Computed properties of Tl2HBr (P4/mmm)

Tl2HBr was built from Cs2HBr (P4/mmm; itself made from CsH by substitution) by replacing Cs by Tl.

PBEsol: plane-wave DFT (VASP), gave the structure
PET-OMAD-S: machine-learned potential, relaxed for itself

Computing times, on virtual CPUs of a shared server
Method | k-points | One run
PBEsol (VASP) | 7×7×3 | 33 s on 1 CPU
PET-OMAD-S | n/a | under 1 s on 1 CPU
One run is the wall time to compute the 4-atom cell from scratch, at fixed geometry with those k-points, plus any analysis of its bands, orbitals and charges, which differs between methods.

A machine-learned potential finds that this structure, once disturbed, distorts and gains at least 129 meV per atom. The formation energy's elemental references include the Br2 molecule.

The crystal is tetragonal (P4/mmm). Its primitive cell in POSCAR format:
Tl2HBr
1.0
3.6145 0 0
0 3.6145 0
0 0 7.4041
H Br Tl
1 1 2
Direct
0.5 0.5 0
0.5 0.5 0.5
0 0 0.7843
0 0 0.2157

Property | Method and value
Formation energy (eV/atom) | PBEsol gives −0.130, PET-OMAD-S gives −0.157
Volume per atom (Å³) | PBEsol gives 24.18, PET-OMAD-S gives 23.86
Highest TO phonon at Γ (cm⁻¹) | PBEsol gives 404, PET-OMAD-S gives 401

It has no band gap in PBEsol.

At 0 K, PBEsol finds it unstable, with imaginary vibration at the zone centre (down to 385i cm⁻¹).